Relaxed structures: MoTe2

Sheets with different numbers of (0001) layers were taken from layered MoTe2, stacked as in the bulk. Each sheet stands free in vacuum, and its atoms and in-plane lattice relaxed.

MoTe2 (R3m), relaxed in PBE+D2 (ABINIT):
{"group": "R3m", "cell": {"a": 3.544, "c": 21.026}, "sites": [["Mo", "3a", 0, 0, 0.3332], ["Te", "3a", 0, 0, 0.5803], ["Te", "3a", 0, 0, 0.7529]]}

A sheet of MoTe2 (R3m), 1 layer, relaxed in r2SCAN+rVV10 (our DFT code):
3
Lattice="3.5392 0 0 -1.7696 3.065 0 0 0 16.6429" pbc="T T F"
Te 1.77 1.022 6.527
Mo 0 2.043 8.321
Te 1.77 1.022 10.115

A sheet of MoTe2 (R3m), 1 layer, relaxed in PBE+D2 (ABINIT):
3
Lattice="3.5419 0 0 -1.7709 3.0674 0 0 0 16.6429" pbc="T T F"
Te 1.771 1.022 6.502
Mo 0 2.045 8.321
Te 1.771 1.022 10.14

A sheet of MoTe2 (R3m), 1 layer, relaxed in LDA (CP2K):
3
Lattice="3.5083 0 0 -1.7541 3.0383 0 0 0 16.6429" pbc="T T F"
Te 1.754 1.013 6.527
Mo 0 2.026 8.321
Te 1.754 1.013 10.115

A sheet of MoTe2 (R3m), 2 layers, relaxed in r2SCAN+rVV10 (our DFT code):
6
Lattice="3.5425 0 0 -1.7713 3.0679 0 0 0 23.7497" pbc="T T F"
Te 1.771 1.023 6.513
Mo 0 2.045 8.305
Te 1.771 1.023 10.1
Te 0 2.045 13.649
Mo 0 0 15.443
Te 0 2.045 17.236

A sheet of MoTe2 (R3m), 2 layers, relaxed in rVV10 (VASP):
6
Lattice="3.602 0 0 -1.801 3.1194 0 0 0 23.7497" pbc="T T F"
Te 1.801 1.04 6.467
Mo 0 2.08 8.294
Te 1.801 1.04 10.125
Te 0 2.08 13.625
Mo 0 0 15.453
Te 0 2.08 17.282

A sheet of MoTe2 (R3m), 2 layers, relaxed in LDA (CP2K):
6
Lattice="3.5144 0 0 -1.7572 3.0435 0 0 0 23.7497" pbc="T T F"
Te 1.757 1.015 6.604
Mo 0 2.029 8.395
Te 1.757 1.015 10.189
Te 0 2.029 13.561
Mo 0 0 15.352
Te 0 2.029 17.145

A sheet of MoTe2 (R3m), 3 layers, relaxed in r2SCAN+rVV10 (our DFT code):
9
Lattice="3.5435 0 0 -1.7718 3.0688 0 0 0 30.8566" pbc="T T F"
Te 1.772 1.023 6.501
Mo 0 2.046 8.293
Te 1.772 1.023 10.088
Te 0 2.046 13.635
Mo 0 0 15.427
Te 0 2.046 17.221
Te 0 0 20.769
Mo 1.772 1.023 22.562
Te 0 0 24.355

A sheet of MoTe2 (R3m), 3 layers, relaxed in rVV10 (VASP):
9
Lattice="3.6043 0 0 -1.8022 3.1214 0 0 0 30.8566" pbc="T T F"
Te 1.802 1.04 6.453
Mo 0 2.081 8.28
Te 1.802 1.04 10.109
Te 0 2.081 13.6
Mo 0 0 15.426
Te 0 2.081 17.256
Te 0 0 20.748
Mo 1.802 1.04 22.575
Te 0 0 24.403

A sheet of MoTe2 (R3m), 3 layers, relaxed in LDA (CP2K):
9
Lattice="3.5162 0 0 -1.7581 3.0451 0 0 0 30.8566" pbc="T T F"
Te 1.758 1.015 6.675
Mo 0 2.03 8.466
Te 1.758 1.015 10.259
Te 0 2.03 13.636
Mo 0 0 15.426
Te 0 2.03 17.22
Te 0 0 20.598
Mo 1.758 1.015 22.389
Te 0 0 24.181
